Relaxed structures: Mg16ScAl12

In Mg16ScAl12, one Mg atom in 16 (16-fold site) was replaced by Ag, In or Sn. All runs used one cell of 29 atoms, in which the atoms and the lattice relaxed.

Mg16ScAl12 (I-43m), relaxed in r2SCAN (VASP):
{"group": "I-43m", "cell": {"a": 10.415}, "sites": [["Al", "24g", 0.09, 0.09, 0.2757], ["Mg", "8c", 0.1756, 0.1756, 0.8244], ["Mg", "24g", 0.0391, 0.3575, 0.3575], ["Sc", "2a", 0, 0, 0]]}

Mg16ScAl12 (I-43m), relaxed in PBEsol (VASP):
{"group": "I-43m", "cell": {"a": 10.429}, "sites": [["Al", "24g", 0.09, 0.09, 0.2757], ["Mg", "8c", 0.1751, 0.1751, 0.8249], ["Mg", "24g", 0.0396, 0.3578, 0.3578], ["Sc", "2a", 0, 0, 0]]}

Ag substituting for Mg (16-fold site) in Mg16ScAl12 (I-43m), 1 in 16, relaxed in r2SCAN (VASP):
{"group": "R3m", "cell": {"a": 14.586, "c": 9.136}, "sites": [["Ag", "3a", 0, 0, 0.3175], ["Al", "9b", 0.1255, 0.0627, 0.7058], ["Al", "9b", 0.2089, 0.4177, 0.6064], ["Al", "18c", 0.0013, 0.1848, 0.1825], ["Mg", "9b", 0.0971, 0.5485, 0.5505], ["Mg", "9b", 0.0995, 0.199, 0.4936], ["Mg", "9b", 0.2011, 0.4021, 0.118], ["Mg", "18c", 0.0408, 0.3594, 0.3608], ["Sc", "3a", 0, 0, 0.9998]]}

Ag substituting for Mg (16-fold site) in Mg16ScAl12 (I-43m), 1 in 16, relaxed in PBEsol (VASP):
{"group": "R3m", "cell": {"a": 14.599, "c": 9.144}, "sites": [["Ag", "3a", 0, 0, 0.3148], ["Al", "9b", 0.1255, 0.0627, 0.706], ["Al", "9b", 0.2086, 0.4171, 0.6064], ["Al", "18c", 0.0012, 0.1844, 0.1827], ["Mg", "9b", 0.0979, 0.549, 0.5511], ["Mg", "9b", 0.0987, 0.1973, 0.4921], ["Mg", "9b", 0.2008, 0.4016, 0.1182], ["Mg", "18c", 0.0413, 0.3596, 0.3614], ["Sc", "3a", 0, 0, 0.9993]]}

In substituting for Mg (16-fold site) in Mg16ScAl12 (I-43m), 1 in 16, relaxed in r2SCAN (VASP):
{"group": "R3m", "cell": {"a": 14.602, "c": 9.25}, "sites": [["Al", "9b", 0.1254, 0.0627, 0.7058], ["Al", "9b", 0.2103, 0.4206, 0.6052], ["Al", "18c", 0.0016, 0.1865, 0.1785], ["In", "3a", 0, 0, 0.3397], ["Mg", "9b", 0.0965, 0.5483, 0.5495], ["Mg", "9b", 0.1029, 0.2057, 0.5016], ["Mg", "9b", 0.2028, 0.4055, 0.1146], ["Mg", "18c", 0.0412, 0.3593, 0.3589], ["Sc", "3a", 0, 0, 0.0055]]}

In substituting for Mg (16-fold site) in Mg16ScAl12 (I-43m), 1 in 16, relaxed in PBEsol (VASP):
{"group": "R3m", "cell": {"a": 14.618, "c": 9.258}, "sites": [["Al", "9b", 0.1252, 0.0626, 0.7048], ["Al", "9b", 0.2104, 0.4209, 0.6049], ["Al", "18c", 0.0015, 0.1863, 0.1789], ["In", "3a", 0, 0, 0.3405], ["Mg", "9b", 0.0974, 0.5487, 0.55], ["Mg", "9b", 0.103, 0.206, 0.5004], ["Mg", "9b", 0.2025, 0.4049, 0.1147], ["Mg", "18c", 0.0416, 0.3598, 0.3592], ["Sc", "3a", 0, 0, 0.0065]]}

Sn substituting for Mg (16-fold site) in Mg16ScAl12 (I-43m), 1 in 16, relaxed in r2SCAN (VASP):
{"group": "R3m", "cell": {"a": 14.585, "c": 9.286}, "sites": [["Al", "9b", 0.1256, 0.0628, 0.7076], ["Al", "9b", 0.2102, 0.4204, 0.6061], ["Al", "18c", 0.0014, 0.1874, 0.1776], ["Mg", "9b", 0.0961, 0.5481, 0.5499], ["Mg", "9b", 0.1023, 0.2045, 0.5017], ["Mg", "9b", 0.2029, 0.4058, 0.1143], ["Mg", "18c", 0.0424, 0.3597, 0.3589], ["Sc", "3a", 0, 0, 0.0086], ["Sn", "3a", 0, 0, 0.3334]]}

Sn substituting for Mg (16-fold site) in Mg16ScAl12 (I-43m), 1 in 16, relaxed in PBEsol (VASP):
{"group": "R3m", "cell": {"a": 14.612, "c": 9.278}, "sites": [["Al", "9b", 0.1254, 0.0627, 0.706], ["Al", "9b", 0.2104, 0.4208, 0.6056], ["Al", "18c", 0.0014, 0.187, 0.1783], ["Mg", "9b", 0.0973, 0.5487, 0.5503], ["Mg", "9b", 0.1026, 0.2052, 0.5005], ["Mg", "9b", 0.2027, 0.4053, 0.1144], ["Mg", "18c", 0.0424, 0.3601, 0.3592], ["Sc", "3a", 0, 0, 0.0095], ["Sn", "3a", 0, 0, 0.3354]]}
